Crystal record: SiGe5C6 (P31m)

This crystal was derived from GeC (P-6m2; itself made from Ge by substitution) by replacing 16.7% of the Ge by Si in an ordered pattern.

VASP relaxed the cell in PBEsol, with PBE PAW potentials (C, Si, Ge_d), a 520 eV cutoff, Gaussian smearing of 0.02 eV. That geometry also served for the hybrid HSE06@PBE (GPAW) and revPBE (ABINIT).

Computing times, on virtual CPUs of a shared server
Method | k-points | One run
PBEsol (VASP) | 5×5×5 | not given
revPBE (ABINIT) | 5×5×5 | 4.6 min on 4 CPUs
HSE06@PBE (GPAW) | 3×3×3 | not given
One run is the wall time to compute the 12-atom cell from scratch, at fixed geometry with those k-points, plus any analysis of its bands, orbitals and charges, which differs between methods.

The formation energy's elemental references include diamond-cubic C.

Property | Method and value
Band gap (eV) | PBEsol gives 0.58, HSE06@PBE gives 1.32, revPBE gives 0.69
Formation energy (eV/atom) | PBEsol gives 0.430
Volume per atom (Å³) | PBEsol gives 11.98
Bulk modulus (GPa) | PBEsol gives 172
Harmonic-mean electron mass (m_e) | PBEsol gives 0.445
Harmonic-mean hole mass (m_e) | PBEsol gives 0.46
Shear modulus (GPa) | PBEsol gives 139
Debye temperature from elasticity (K) | PBEsol gives 731

In PBEsol the gap is direct in this ordered cell; the valence edge is mainly C p and Ge p; the conduction edge is mainly C p and Ge p. The tight-binding model GFN1-xTB disagrees on the shear modulus, giving 99 GPa.

At 0 K, PBEsol finds no imaginary vibration at the zone centre. In PBEsol it is unstable against its elements.

The crystal is trigonal, P31m (No. 157), with a = 5.502 Å, c = 5.483 Å. Its sites are C 3c (0, 0.6688, 0.643), 3c (0, 0.6765, 0.353); Si 1a (0, 0, 0.233); Ge 2b (1/3, 2/3, 0.219), 1a (0, 0, 0.789), 2b (1/3, 2/3, 0.775). Si has 3 C at 1.90 and 1 Ge at 2.43 Å.